Crystal record: Zr2Nb3Si2N3 (Cm)

This crystal was modelled from Zr2Nb3C2N3 (Cm; itself made from NbN by substitution) by replacing C by Si.

Method
The DFT code relaxed the cell in PBEsol, with the DFT code's soft PAW datasets, plane waves to 420 eV, Gaussian smearing of 0.1 eV. A copy was also relaxed with the machine-learned potential MACE-MPA-0.

Computing times, on virtual CPUs of a shared Intel Xeon (Granite Rapids) server
Method | k-points | One run
PBEsol | 10×10×5 | 3.5 min on 1 CPU
r2SCAN | 10×10×5 | 3.1 min on 1 CPU
MACE-MPA-0 | n/a | under 1 s on 1 CPU
One run is the wall time to compute the 10-atom cell from scratch, at fixed geometry with those k-points, plus any analysis of its bands, orbitals and charges, which differs between methods.

An atom moved by 0.9 Å as the cell relaxed, so its bonds may not be those that it was built with. The cell's proportions changed by 35% as it relaxed. The density of states is a broadened average over interpolated bands, and can be 20% or more from the value at the Fermi level itself.

Structure
data_Zr2Nb3Si2N3
_symmetry_space_group_name_H-M 'Cm'
_symmetry_Int_Tables_number 8
_cell_length_a 10.168
_cell_length_b 3.163
_cell_length_c 9.702
_cell_angle_alpha 90
_cell_angle_beta 119.96
_cell_angle_gamma 90
loop_
_atom_site_label
_atom_site_fract_x
_atom_site_fract_y
_atom_site_fract_z
Si1 0.703 0 0.4395
Si2 0.4118 0 0.6134
N1 0.9761 0 0.9939
N2 0.7982 0 0.1654
N3 0.1982 0 0.8699
Zr1 0.9796 0 0.4172
Zr2 0.7583 0 0.7531
Nb1 0.3997 0 0.0943
Nb2 0.1865 0 0.2198
Nb3 0.5887 0 0.9336

Properties
Formation energy (eV/atom): PBEsol gives −1.025, MACE-MPA-0 gives −0.893
Volume per atom (Å³): PBEsol gives 13.51, MACE-MPA-0 gives 13.71
Bulk modulus (GPa): MACE-MPA-0 gives 170
Density of states within 0.4 eV of E_F (states/eV per atom): PBEsol gives 0.46

It has no band gap in PBEsol, and the states at the Fermi level are mainly Nb d and Zr d.

Stability
At 0 K, MACE-MPA-0 finds no imaginary vibration in a supercell of 40 atoms.